Re4S5Se2Te (P3m1)

Re4S5Se2Te was modelled from Mo4S5Se2Te (P3m1; itself made from MoS2 by substitution) by replacing Mo by Re.

VASP relaxed the cell in r2SCAN+D3(BJ), with PBE PAW potentials (S, Se, Te, Re), a 500 eV cutoff, Gaussian smearing of 0.1 eV. A copy was also relaxed with rev-vdW-DF2 (VASP).

Computing times, on virtual CPUs of a shared Intel Xeon server
Method | k-points | One run
r2SCAN+D3(BJ) (VASP) | 12×12×2 | not given
r2SCAN+D3(BJ) (GPAW) | 12×12×2 | 7.3 min on 8 CPUs
rev-vdW-DF2 (VASP) | 12×12×2 | not given
r2SCAN+rVV10 (VASP) | 12×12×2 | not given
TASK (VASP) | 12×12×2 | not given
One run is the wall time to compute the 12-atom cell from scratch, at fixed geometry with those k-points, plus any analysis of its bands, orbitals and charges, which differs between methods.

A machine-learned potential finds that this structure, once disturbed, distorts and gains at least 59 meV per atom. The formation energy's elemental references include the S8 molecule. The density of states is a broadened average over interpolated bands, and can be 20% or more from the value at the Fermi level itself.

The crystal is trigonal (P3m1). Its primitive cell in extended XYZ format, in Å:
12
Lattice="3.2789 0 0 -1.6394 2.8396 0 0 0 24.8462" pbc="T T T"
S 0 0 7.562
S 1.639 0.947 4.533
S 1.639 0.947 1.624
S 1.639 0.947 17.104
S 1.639 0.947 14.191
Se 0 0 20.144
Se 0 0 23.44
Re 0 0 3.081
Re 1.639 0.947 8.969
Re 0 0 15.649
Re 1.639 0.947 21.791
Te 0 0 10.989

Formation energy (eV/atom): r2SCAN+D3(BJ) gives −0.249, rev-vdW-DF2 gives −0.233
Volume per atom (Å³): r2SCAN+D3(BJ) gives 19.28, rev-vdW-DF2 gives 19.06
Density of states within 0.4 eV of E_F (states/eV per atom): r2SCAN+D3(BJ) gives 0.77, rev-vdW-DF2 gives 0.84

It has no band gap in r2SCAN+D3(BJ), and the states at the Fermi level are mainly Re d.